Relaxed structures: GaB3As2Sb2

A uniaxial stress strained GaB3As2Sb2 along [0001]. Positive strain is tensile. Indices refer to the conventional cell of the ordered crystal (P3m1). The atoms and the rest of the lattice relaxed, so that the only stress is the imposed one.

GaB3As2Sb2 (P3m1), -1.6% uniaxial strain along [0001], relaxed in PBEsol (VASP):
{"group": "P3m1", "cell": {"a": 3.68, "c": 12.088}, "sites": [["As", "1c", "2/3", "1/3", 0.4426], ["As", "1c", "2/3", "1/3", 0.9143], ["B", "1b", "1/3", "2/3", 0.4944], ["B", "1c", "2/3", "1/3", 0.2711], ["B", "1c", "2/3", "1/3", 0.7438], ["Ga", "1b", "1/3", "2/3", 0.9954], ["Sb", "1b", "1/3", "2/3", 0.2087], ["Sb", "1b", "1/3", "2/3", 0.6816]]}

GaB3As2Sb2 (P3m1), -0.8% uniaxial strain along [0001], relaxed in PBEsol (VASP):
{"group": "P3m1", "cell": {"a": 3.676, "c": 12.187}, "sites": [["As", "1c", "2/3", "1/3", 0.4425], ["As", "1c", "2/3", "1/3", 0.9138], ["B", "1b", "1/3", "2/3", 0.4946], ["B", "1c", "2/3", "1/3", 0.2716], ["B", "1c", "2/3", "1/3", 0.744], ["Ga", "1b", "1/3", "2/3", 0.9955], ["Sb", "1b", "1/3", "2/3", 0.2086], ["Sb", "1b", "1/3", "2/3", 0.6813]]}

GaB3As2Sb2 (P3m1), +0.8% uniaxial strain along [0001], relaxed in PBEsol (VASP):
{"group": "P3m1", "cell": {"a": 3.669, "c": 12.383}, "sites": [["As", "1c", "2/3", "1/3", 0.4422], ["As", "1c", "2/3", "1/3", 0.9129], ["B", "1b", "1/3", "2/3", 0.4951], ["B", "1c", "2/3", "1/3", 0.2726], ["B", "1c", "2/3", "1/3", 0.7443], ["Ga", "1b", "1/3", "2/3", 0.9955], ["Sb", "1b", "1/3", "2/3", 0.2086], ["Sb", "1b", "1/3", "2/3", 0.6809]]}

GaB3As2Sb2 (P3m1), +1.6% uniaxial strain along [0001], relaxed in PBEsol (VASP):
{"group": "P3m1", "cell": {"a": 3.666, "c": 12.482}, "sites": [["As", "1c", "2/3", "1/3", 0.4421], ["As", "1c", "2/3", "1/3", 0.9124], ["B", "1b", "1/3", "2/3", 0.4953], ["B", "1c", "2/3", "1/3", 0.2731], ["B", "1c", "2/3", "1/3", 0.7444], ["Ga", "1b", "1/3", "2/3", 0.9955], ["Sb", "1b", "1/3", "2/3", 0.2087], ["Sb", "1b", "1/3", "2/3", 0.6807]]}

GaB3As2Sb2 (P3m1), +1.6% uniaxial strain along [0001], other dimensions held, relaxed in PBEsol (VASP):
{"group": "P3m1", "cell": {"a": 3.672, "c": 12.482}, "sites": [["As", "1c", "2/3", "1/3", 0.4421], ["As", "1c", "2/3", "1/3", 0.9125], ["B", "1b", "1/3", "2/3", 0.4953], ["B", "1c", "2/3", "1/3", 0.273], ["B", "1c", "2/3", "1/3", 0.7444], ["Ga", "1b", "1/3", "2/3", 0.9954], ["Sb", "1b", "1/3", "2/3", 0.2087], ["Sb", "1b", "1/3", "2/3", 0.6807]]}
